Sb2OTe2 (C2/m)

The starting structure is that of Sb2OS2 (C2/m), with S replaced by Te.

Structure relaxed by PBE+D3(BJ) in the program VASP. Relaxed separately: the machine-learned potential SevenNet-l3i5+D3(BJ).

Computing times, on virtual CPUs of a shared server
Method | k-points | One run
PBE+D3(BJ) (VASP) | 6×6×2 | 4.6 min on 2 CPUs
SevenNet-l3i5+D3(BJ) | n/a | under 1 s on 1 CPU
One run is the wall time to compute the 10-atom cell from scratch, at fixed geometry with those k-points, plus any analysis of its bands, orbitals and charges, which differs between methods.

The crystal is monoclinic, C2/m (No. 12), with a = 11.742 Å, b = 4.201 Å, c = 11.059 Å, β = 105.5°. Its sites are O 4i (0.7493, 0, 0.0652); Sb 4i (0.2896, 0, 0.1260), 4i (0.6030, 0, 0.3757); Te 4i (0.1492, 0, 0.5935), 4i (0.0584, 0, 0.1715).

At 0 K, SevenNet-l3i5+D3(BJ) finds it unstable, with imaginary vibration at the zone centre (down to 27i cm⁻¹).

Property | Method and value
Formation energy (eV/atom) | PBE+D3(BJ) gives −0.484, SevenNet-l3i5+D3(BJ) gives −0.476
Volume per atom (Å³) | PBE+D3(BJ) gives 26.28, SevenNet-l3i5+D3(BJ) gives 26.45

It has no band gap in PBE+D3(BJ).